Relaxed structures: Pb5Sn5S6Te4

Biaxial strain was applied to Pb5Sn5S6Te4 in the (100) plane. Positive strain is tensile. Indices refer to the conventional cell of the ordered crystal (Cm). The atoms and the rest of the lattice relaxed, so that the only stress is the imposed one.

Pb5Sn5S6Te4 (Cm), relaxed in PBE (CP2K):
{"group": "Cm", "cell": {"a": 31.34, "b": 4.369, "c": 8.916, "beta": 96.43}, "sites": [["Pb", "2a", 0.0044, 0, 0.0182], ["Pb", "2a", 0.0966, 0.5, 0.3219], ["Pb", "2a", 0.1021, 0.5, 0.8262], ["Pb", "2a", 0.1978, 0, 0.6232], ["Pb", "2a", 0.2013, 0, 0.0883], ["S", "2a", 0.0003, 0.5, 0.7278], ["S", "2a", 0.0957, 0, 0.5432], ["S", "2a", 0.0982, 0, 0.0422], ["S", "2a", 0.1957, 0.5, 0.8457], ["S", "2a", 0.2948, 0, 0.1237], ["S", "2a", 0.4958, 0, 0.2262], ["Sn", "2a", 0.0067, 0, 0.5304], ["Sn", "2a", 0.2971, 0.5, 0.9299], ["Sn", "2a", 0.3017, 0.5, 0.3957], ["Sn", "2a", 0.4081, 0, 0.7013], ["Sn", "2a", 0.4083, 0, 0.2013], ["Te", "2a", 0.1965, 0.5, 0.3468], ["Te", "2a", 0.2998, 0, 0.6343], ["Te", "2a", 0.3976, 0.5, 0.9363], ["Te", "2a", 0.4015, 0.5, 0.4374]]}

Pb5Sn5S6Te4 (Cm), -2.4% biaxial strain in the (100) plane, relaxed in PBEsol (VASP):
{"group": "Cm", "cell": {"a": 30.869, "b": 4.17, "c": 8.428, "beta": 97.68}, "sites": [["Pb", "2a", 0.0051, 0, 0.0036], ["Pb", "2a", 0.0963, 0.5, 0.299], ["Pb", "2a", 0.101, 0.5, 0.8035], ["Pb", "2a", 0.1988, 0, 0.6212], ["Pb", "2a", 0.2017, 0, 0.083], ["S", "2a", 0.0019, 0.5, 0.742], ["S", "2a", 0.0951, 0, 0.5482], ["S", "2a", 0.0977, 0, 0.0481], ["S", "2a", 0.1968, 0.5, 0.85], ["S", "2a", 0.2951, 0, 0.1441], ["S", "2a", 0.4971, 0, 0.2493], ["Sn", "2a", 0.0064, 0, 0.5091], ["Sn", "2a", 0.2955, 0.5, 0.9176], ["Sn", "2a", 0.2992, 0.5, 0.3761], ["Sn", "2a", 0.4095, 0, 0.2046], ["Sn", "2a", 0.4107, 0, 0.7055], ["Te", "2a", 0.197, 0.5, 0.35], ["Te", "2a", 0.3006, 0, 0.6474], ["Te", "2a", 0.3955, 0.5, 0.948], ["Te", "2a", 0.399, 0.5, 0.4496]]}

Pb5Sn5S6Te4 (Cm), -2.4% biaxial strain in the (100) plane, relaxed in PBE (CP2K):
{"group": "Cm", "cell": {"a": 31.862, "b": 4.263, "c": 8.702, "beta": 96.8}, "sites": [["Pb", "2a", 0.2967, 0.5, 0.9162], ["Pb", "2a", 0.3004, 0.5, 0.3797], ["Pb", "2a", 0.3978, 0, 0.1886], ["Pb", "2a", 0.4025, 0, 0.6934], ["Pb", "2a", 0.4938, 0.5, 0.9891], ["S", "2a", 0.0004, 0.5, 0.2667], ["S", "2a", 0.0026, 0.5, 0.7624], ["S", "2a", 0.2062, 0.5, 0.863], ["S", "2a", 0.3068, 0, 0.1531], ["S", "2a", 0.4039, 0.5, 0.9512], ["S", "2a", 0.4067, 0.5, 0.4508], ["Sn", "2a", 0.0883, 0.5, 0.7974], ["Sn", "2a", 0.089, 0.5, 0.2991], ["Sn", "2a", 0.1993, 0, 0.6122], ["Sn", "2a", 0.2009, 0, 0.0742], ["Sn", "2a", 0.4928, 0.5, 0.482], ["Te", "2a", 0.1017, 0, 0.5562], ["Te", "2a", 0.104, 0, 0.0553], ["Te", "2a", 0.2018, 0.5, 0.3564], ["Te", "2a", 0.3044, 0, 0.6529]]}

Pb5Sn5S6Te4 (Cm), -1.2% biaxial strain in the (100) plane, relaxed in PBEsol (VASP):
{"group": "Cm", "cell": {"a": 30.662, "b": 4.222, "c": 8.532, "beta": 97.41}, "sites": [["Pb", "2a", 0.0043, 0, 0.0117], ["Pb", "2a", 0.0958, 0.5, 0.3061], ["Pb", "2a", 0.1009, 0.5, 0.8115], ["Pb", "2a", 0.1981, 0, 0.6224], ["Pb", "2a", 0.2014, 0, 0.0852], ["S", "2a", 0.0019, 0.5, 0.7347], ["S", "2a", 0.0963, 0, 0.5505], ["S", "2a", 0.0984, 0, 0.0501], ["S", "2a", 0.1972, 0.5, 0.8505], ["S", "2a", 0.2961, 0, 0.1393], ["S", "2a", 0.496, 0, 0.2391], ["Sn", "2a", 0.0067, 0, 0.5191], ["Sn", "2a", 0.2954, 0.5, 0.9206], ["Sn", "2a", 0.3, 0.5, 0.38], ["Sn", "2a", 0.4071, 0, 0.1986], ["Sn", "2a", 0.4088, 0, 0.6997], ["Te", "2a", 0.1971, 0.5, 0.3506], ["Te", "2a", 0.3012, 0, 0.644], ["Te", "2a", 0.3965, 0.5, 0.9421], ["Te", "2a", 0.4007, 0.5, 0.4443]]}

Pb5Sn5S6Te4 (Cm), -1.2% biaxial strain in the (100) plane, relaxed in PBE (CP2K):
{"group": "Cm", "cell": {"a": 31.543, "b": 4.316, "c": 8.809, "beta": 96.44}, "sites": [["Pb", "2a", 0.0053, 0, 0.015], ["Pb", "2a", 0.097, 0.5, 0.3151], ["Pb", "2a", 0.1023, 0.5, 0.8199], ["Pb", "2a", 0.1987, 0, 0.6215], ["Pb", "2a", 0.2022, 0, 0.0859], ["S", "2a", 0.0946, 0, 0.5463], ["S", "2a", 0.0972, 0, 0.0457], ["S", "2a", 0.1947, 0.5, 0.8471], ["S", "2a", 0.2943, 0, 0.1293], ["S", "2a", 0.4963, 0, 0.231], ["S", "2a", 0.4999, 0, 0.7297], ["Sn", "2a", 0.007, 0, 0.5247], ["Sn", "2a", 0.298, 0.5, 0.9283], ["Sn", "2a", 0.3013, 0.5, 0.3923], ["Sn", "2a", 0.4092, 0, 0.7004], ["Sn", "2a", 0.4096, 0, 0.2012], ["Te", "2a", 0.1961, 0.5, 0.3476], ["Te", "2a", 0.2992, 0, 0.6383], ["Te", "2a", 0.3969, 0.5, 0.9403], ["Te", "2a", 0.4, 0.5, 0.4405]]}

Pb5Sn5S6Te4 (Cm), +1.2% biaxial strain in the (100) plane, relaxed in PBEsol (VASP):
{"group": "Cm", "cell": {"a": 30.473, "b": 4.324, "c": 8.739, "beta": 97.28}, "sites": [["Pb", "2a", 0.0036, 0, 0.0198], ["Pb", "2a", 0.0951, 0.5, 0.3213], ["Pb", "2a", 0.1011, 0.5, 0.8271], ["Pb", "2a", 0.197, 0, 0.6248], ["Pb", "2a", 0.2007, 0, 0.0893], ["S", "2a", 0.0023, 0.5, 0.7282], ["S", "2a", 0.0971, 0, 0.5448], ["S", "2a", 0.0993, 0, 0.0443], ["S", "2a", 0.1976, 0.5, 0.8487], ["S", "2a", 0.2967, 0, 0.1272], ["S", "2a", 0.4954, 0, 0.2282], ["Sn", "2a", 0.0068, 0, 0.5308], ["Sn", "2a", 0.2953, 0.5, 0.9275], ["Sn", "2a", 0.301, 0.5, 0.3899], ["Sn", "2a", 0.4055, 0, 0.195], ["Sn", "2a", 0.4074, 0, 0.6963], ["Te", "2a", 0.1971, 0.5, 0.3494], ["Te", "2a", 0.3013, 0, 0.6359], ["Te", "2a", 0.3976, 0.5, 0.9344], ["Te", "2a", 0.4022, 0.5, 0.4372]]}

Pb5Sn5S6Te4 (Cm), +1.2% biaxial strain in the (100) plane, relaxed in PBE (CP2K):
{"group": "Cm", "cell": {"a": 31.227, "b": 4.42, "c": 9.023, "beta": 96.38}, "sites": [["Pb", "2a", 0.2991, 0.5, 0.9089], ["Pb", "2a", 0.3026, 0.5, 0.3746], ["Pb", "2a", 0.3979, 0, 0.1692], ["Pb", "2a", 0.4037, 0, 0.6733], ["Pb", "2a", 0.4959, 0.5, 0.9788], ["S", "2a", 0.0044, 0.5, 0.777], ["S", "2a", 0.2051, 0.5, 0.8809], ["S", "2a", 0.3039, 0, 0.1568], ["S", "2a", 0.4014, 0.5, 0.9609], ["S", "2a", 0.4038, 0.5, 0.4596], ["S", "2a", 0.4993, 0, 0.2728], ["Sn", "2a", 0.0922, 0.5, 0.7974], ["Sn", "2a", 0.0925, 0.5, 0.297], ["Sn", "2a", 0.1981, 0, 0.6023], ["Sn", "2a", 0.2034, 0, 0.0695], ["Sn", "2a", 0.4933, 0.5, 0.464], ["Te", "2a", 0.0979, 0, 0.5655], ["Te", "2a", 0.1021, 0, 0.067], ["Te", "2a", 0.2, 0.5, 0.3694], ["Te", "2a", 0.3034, 0, 0.655]]}

Pb5Sn5S6Te4 (Cm), +2.4% biaxial strain in the (100) plane, relaxed in PBEsol (VASP):
{"group": "Cm", "cell": {"a": 30.404, "b": 4.375, "c": 8.843, "beta": 97.24}, "sites": [["Pb", "2a", 0.0034, 0, 0.0226], ["Pb", "2a", 0.0948, 0.5, 0.3272], ["Pb", "2a", 0.1014, 0.5, 0.8327], ["Pb", "2a", 0.1968, 0, 0.6268], ["Pb", "2a", 0.2006, 0, 0.0921], ["S", "2a", 0.0023, 0.5, 0.7266], ["S", "2a", 0.0973, 0, 0.5425], ["S", "2a", 0.0996, 0, 0.0416], ["S", "2a", 0.1976, 0.5, 0.8472], ["S", "2a", 0.2967, 0, 0.1224], ["S", "2a", 0.4952, 0, 0.2242], ["Sn", "2a", 0.0069, 0, 0.5358], ["Sn", "2a", 0.2952, 0.5, 0.9292], ["Sn", "2a", 0.3012, 0.5, 0.393], ["Sn", "2a", 0.4052, 0, 0.1941], ["Sn", "2a", 0.4074, 0, 0.6957], ["Te", "2a", 0.1969, 0.5, 0.3483], ["Te", "2a", 0.3013, 0, 0.6324], ["Te", "2a", 0.3978, 0.5, 0.9312], ["Te", "2a", 0.4026, 0.5, 0.4343]]}

Pb5Sn5S6Te4 (Cm), +2.4% biaxial strain in the (100) plane, relaxed in PBE (CP2K):
{"group": "Cm", "cell": {"a": 31.125, "b": 4.473, "c": 9.131, "beta": 96.25}, "sites": [["Pb", "2a", 0.0039, 0, 0.0236], ["Pb", "2a", 0.096, 0.5, 0.3308], ["Pb", "2a", 0.1021, 0.5, 0.8349], ["Pb", "2a", 0.1971, 0, 0.6283], ["Pb", "2a", 0.2007, 0, 0.0947], ["S", "2a", 0.001, 0.5, 0.7271], ["S", "2a", 0.0965, 0, 0.5381], ["S", "2a", 0.0988, 0, 0.0365], ["S", "2a", 0.1962, 0.5, 0.8399], ["S", "2a", 0.2949, 0, 0.1147], ["S", "2a", 0.4955, 0, 0.2196], ["Sn", "2a", 0.0069, 0, 0.5416], ["Sn", "2a", 0.2962, 0.5, 0.9312], ["Sn", "2a", 0.3022, 0.5, 0.3998], ["Sn", "2a", 0.4073, 0, 0.7046], ["Sn", "2a", 0.4075, 0, 0.2036], ["Te", "2a", 0.1965, 0.5, 0.3426], ["Te", "2a", 0.3002, 0, 0.6273], ["Te", "2a", 0.398, 0.5, 0.9298], ["Te", "2a", 0.4026, 0.5, 0.4315]]}

Pb5Sn5S6Te4 (Cm), +2.4% biaxial strain in the (100) plane, other dimensions held, relaxed in PBEsol (VASP):
{"group": "Cm", "cell": {"a": 30.556, "b": 4.375, "c": 8.843, "beta": 97.49}, "sites": [["Pb", "2a", 0.0034, 0, 0.0221], ["Pb", "2a", 0.0951, 0.5, 0.3268], ["Pb", "2a", 0.1013, 0.5, 0.832], ["Pb", "2a", 0.1968, 0, 0.6262], ["Pb", "2a", 0.2006, 0, 0.0913], ["S", "2a", 0.0023, 0.5, 0.7267], ["S", "2a", 0.0972, 0, 0.5421], ["S", "2a", 0.0993, 0, 0.0408], ["S", "2a", 0.1975, 0.5, 0.847], ["S", "2a", 0.2961, 0, 0.1221], ["S", "2a", 0.4955, 0, 0.2246], ["Sn", "2a", 0.0069, 0, 0.5355], ["Sn", "2a", 0.295, 0.5, 0.9294], ["Sn", "2a", 0.3012, 0.5, 0.3933], ["Sn", "2a", 0.406, 0, 0.1952], ["Sn", "2a", 0.4074, 0, 0.6967], ["Te", "2a", 0.1969, 0.5, 0.3481], ["Te", "2a", 0.3013, 0, 0.6325], ["Te", "2a", 0.3977, 0.5, 0.9323], ["Te", "2a", 0.4025, 0.5, 0.4353]]}

Pb5Sn5S6Te4 (Cm), +2.4% biaxial strain in the (100) plane, other dimensions held, relaxed in PBE (CP2K):
{"group": "Cm", "cell": {"a": 31.358, "b": 4.473, "c": 9.13, "beta": 96.57}, "sites": [["Pb", "2a", 0.0039, 0, 0.0236], ["Pb", "2a", 0.0963, 0.5, 0.3307], ["Pb", "2a", 0.1021, 0.5, 0.8342], ["Pb", "2a", 0.1973, 0, 0.6277], ["Pb", "2a", 0.2007, 0, 0.0938], ["S", "2a", 0.0009, 0.5, 0.7271], ["S", "2a", 0.0963, 0, 0.5376], ["S", "2a", 0.0984, 0, 0.0354], ["S", "2a", 0.1961, 0.5, 0.8398], ["S", "2a", 0.2941, 0, 0.1141], ["S", "2a", 0.4958, 0, 0.2205], ["Sn", "2a", 0.0068, 0, 0.5412], ["Sn", "2a", 0.296, 0.5, 0.9313], ["Sn", "2a", 0.3021, 0.5, 0.4001], ["Sn", "2a", 0.4075, 0, 0.7053], ["Sn", "2a", 0.4085, 0, 0.2045], ["Te", "2a", 0.1965, 0.5, 0.3426], ["Te", "2a", 0.3001, 0, 0.6274], ["Te", "2a", 0.3979, 0.5, 0.9308], ["Te", "2a", 0.4026, 0.5, 0.4324]]}
